Computed properties of BaCaHg2As2 (P-3m1)

BaCaHg2As2 was derived from BaCaAg2As2 (P-3m1) by replacing Ag by Hg.

The geometry is from r2SCAN (VASP, 520 eV cutoff) under symmetry constraints. Values from PBEsol (GPAW) and the machine-learned potential PET-OMAD-S follow a separate relaxation.

Computing times, on virtual CPUs of a shared Intel Xeon server
Method | k-points | One run
r2SCAN (VASP) | 10×10×5 | not given
r2SCAN (GPAW) | 10×10×5 | 3.3 min on 8 CPUs
PBEsol (GPAW) | 10×10×5 | 3.1 min on 2 CPUs
r2SCAN+D3(BJ) (GPAW) | 10×10×5 | 3.5 min on 6 CPUs
HLE17 (VASP) | 10×10×5 | not given
sX-LDA (VASP) | 6×6×3 | not given
HSE06 (VASP) | 10×10×6 | not given
PET-OMAD-S | n/a | under 1 s on 1 CPU
One run is the wall time to compute the 6-atom cell from scratch, at fixed geometry with those k-points, plus any analysis of its bands, orbitals and charges, which differs between methods. HSE06 (VASP) takes its exact exchange from every second k-point along each axis.

A machine-learned potential finds that this structure, once disturbed, distorts and gains at least 42 meV per atom. The density of states is a broadened average over interpolated bands, and can be 20% or more from the value at the Fermi level itself.

data_BaCaHg2As2
_symmetry_space_group_name_H-M 'P-3m1'
_symmetry_Int_Tables_number 164
_cell_length_a 4.917
_cell_length_b 4.917
_cell_length_c 7.803
_cell_angle_alpha 90
_cell_angle_beta 90
_cell_angle_gamma 120
loop_
_atom_site_label
_atom_site_fract_x
_atom_site_fract_y
_atom_site_fract_z
Ca1 0 0 0.5
As1 0.6667 0.3333 0.2717
Hg1 0.3333 0.6667 0.3081
Ba1 0 0 0

Property | r2SCAN | PBEsol | PET-OMAD-S
Formation energy (eV/atom) | −0.720 | −0.651 | −0.668
Volume per atom (Å³) | 27.23 | 26.22 | 26.25
Density of states at E_F (states/eV per atom) | 0.35 | 0.36 | n/a

It has no band gap in r2SCAN. It has none in HSE06 either.

At 0 K, PET-OMAD-S finds almost no stiffness against one strain.